Relaxed structures: InP

The outermost plane of P on both faces of a (110) film of InP was replaced by N, As or Sb. The film has 8 atoms in its cell. They relaxed, at the in-plane lattice that an earlier step gave it.

A (110) film of InP, about 8 Å thick, relaxed in PBE (Quantum ESPRESSO):
8
Lattice="4.2135 0 0 0 5.9587 0 0 0 19.32" pbc="T T F"
P 0 1.476 6.249
In 2.107 2.715 6.964
In 0 0.141 8.464
P 2.107 4.606 8.672
P 0 1.626 10.648
In 2.107 3.12 10.856
In 0 5.695 12.356
P 2.107 4.456 13.071

A (110) film of InP, about 8 Å thick, with N for the outermost P, relaxed in PBE (Quantum ESPRESSO):
8
Lattice="4.2135 0 0 0 5.9587 0 0 0 19.8036" pbc="T T F"
N 0 1.68 7.179
In 2.107 2.48 7.331
In 0 0.164 8.706
P 2.107 4.614 8.804
P 0 1.634 11
In 2.107 3.143 11.097
In 0 5.46 12.472
N 2.107 4.659 12.625

A (110) film of InP, about 8 Å thick, with As for the outermost P, relaxed in PBE (Quantum ESPRESSO):
8
Lattice="4.2135 0 0 0 5.9587 0 0 0 19.8036" pbc="T T F"
As 0 1.438 6.347
In 2.107 2.76 7.185
In 0 0.136 8.698
P 2.107 4.604 8.934
P 0 1.624 10.869
In 2.107 3.116 11.105
In 0 5.739 12.619
As 2.107 4.418 13.456

A (110) film of InP, about 8 Å thick, with Sb for the outermost P, relaxed in PBE (Quantum ESPRESSO):
8
Lattice="4.2135 0 0 0 5.9587 0 0 0 19.8036" pbc="T T F"
Sb 0 1.378 6.092
In 2.107 2.843 7.149
In 0 0.12 8.677
P 2.107 4.597 8.974
P 0 1.617 10.829
In 2.107 3.099 11.126
In 0 5.823 12.654
Sb 2.107 4.358 13.712
